Relaxed structures: InAs

In InAs, one In atom in 16 was replaced by Pd, Hf or Ta. All runs used one cell of 32 atoms, in which the atoms and the lattice relaxed.

Pd substituting for In in InAs (Fm-3m), 1 in 16, relaxed in r2SCAN:
{"group": "Im-3m", "cell": {"a": 11.316}, "sites": [["As", "8c", 0.25, 0.25, 0.25], ["As", "12d", 0, 0.25, 0.5], ["As", "12e", 0, 0, 0.2286], ["In", "6b", 0, 0, 0.5], ["In", "24h", 0, 0.2489, 0.2489], ["Pd", "2a", 0, 0, 0]]}

Pd substituting for In in InAs (Fm-3m), 1 in 16, relaxed in PBEsol:
{"group": "Im-3m", "cell": {"a": 11.267}, "sites": [["As", "8c", 0.25, 0.25, 0.25], ["As", "12d", 0, 0.25, 0.5], ["As", "12e", 0, 0, 0.2249], ["In", "6b", 0, 0, 0.5], ["In", "24h", 0, 0.2496, 0.2496], ["Pd", "2a", 0, 0, 0]]}

Pd substituting for In in InAs (Fm-3m), 1 in 16, relaxed in HSE06:
{"group": "Im-3m", "cell": {"a": 11.302}, "sites": [["As", "8c", 0.25, 0.25, 0.25], ["As", "12d", 0, 0.25, 0.5], ["As", "12e", 0, 0, 0.2263], ["In", "6b", 0, 0, 0.5], ["In", "24h", 0, 0.2489, 0.2489], ["Pd", "2a", 0, 0, 0]]}

Hf substituting for In in InAs (Fm-3m), 1 in 16, relaxed in r2SCAN:
{"group": "Im-3m", "cell": {"a": 11.358}, "sites": [["As", "8c", 0.25, 0.25, 0.25], ["As", "12d", 0, 0.25, 0.5], ["As", "12e", 0, 0, 0.2426], ["Hf", "2a", 0, 0, 0], ["In", "6b", 0, 0, 0.5], ["In", "24h", 0, 0.2504, 0.2504]]}

Hf substituting for In in InAs (Fm-3m), 1 in 16, relaxed in PBEsol:
{"group": "Im-3m", "cell": {"a": 11.298}, "sites": [["As", "8c", 0.25, 0.25, 0.25], ["As", "12d", 0, 0.25, 0.5], ["As", "12e", 0, 0, 0.2422], ["Hf", "2a", 0, 0, 0], ["In", "6b", 0, 0, 0.5], ["In", "24h", 0, 0.2505, 0.2505]]}

Hf substituting for In in InAs (Fm-3m), 1 in 16, relaxed in HSE06:
{"group": "Im-3m", "cell": {"a": 11.339}, "sites": [["As", "8c", 0.25, 0.25, 0.25], ["As", "12d", 0, 0.25, 0.5], ["As", "12e", 0, 0, 0.2432], ["Hf", "2a", 0, 0, 0], ["In", "6b", 0, 0, 0.5], ["In", "24h", 0, 0.2503, 0.2503]]}

Ta substituting for In in InAs (Fm-3m), 1 in 16, relaxed in r2SCAN:
{"group": "R3m", "cell": {"a": 16.065, "c": 9.831}, "sites": [["As", "3a", 0, 0, 0.5137], ["As", "9b", 0.0035, 0.5017, 0.5013], ["As", "9b", 0.0739, 0.1478, 0.1534], ["As", "9b", 0.1638, 0.0819, 0.8462], ["As", "18c", 0.0002, 0.249, 0.4992], ["In", "9b", 0.0039, 0.502, 0.9955], ["In", "9b", 0.0834, 0.1669, 0.6703], ["In", "9b", 0.1651, 0.0826, 0.3362], ["In", "18c", 0.0009, 0.2518, 0.0068], ["Ta", "3a", 0, 0, 0.9643]]}

Ta substituting for In in InAs (Fm-3m), 1 in 16, relaxed in PBEsol:
{"group": "R3m", "cell": {"a": 16.057, "c": 9.671}, "sites": [["As", "3a", 0, 0, 0.5147], ["As", "9b", 0.0031, 0.5015, 0.5108], ["As", "9b", 0.0673, 0.1345, 0.1353], ["As", "9b", 0.1729, 0.0864, 0.8466], ["As", "18c", 0.0032, 0.248, 0.4987], ["In", "9b", 0.0002, 0.5001, 0.9922], ["In", "9b", 0.083, 0.166, 0.6784], ["In", "9b", 0.1627, 0.0814, 0.3357], ["In", "18c", 0.0802, 0.413, 0.6796], ["Ta", "3a", 0, 0, 0.931]]}

Ta substituting for In in InAs (Fm-3m), 1 in 16, relaxed in HSE06:
{"group": "R3m", "cell": {"a": 16.066, "c": 9.814}, "sites": [["As", "3a", 0, 0, 0.52], ["As", "9b", 0.0054, 0.5027, 0.5014], ["As", "9b", 0.0702, 0.1404, 0.147], ["As", "9b", 0.1678, 0.0839, 0.8473], ["As", "18c", 0.0013, 0.2481, 0.4957], ["In", "9b", 0.0832, 0.1664, 0.6733], ["In", "9b", 0.1638, 0.0819, 0.3363], ["In", "9b", 0.1668, 0.3337, 0.3286], ["In", "18c", 0.0018, 0.2523, 0.0111], ["Ta", "3a", 0, 0, 0.9503]]}
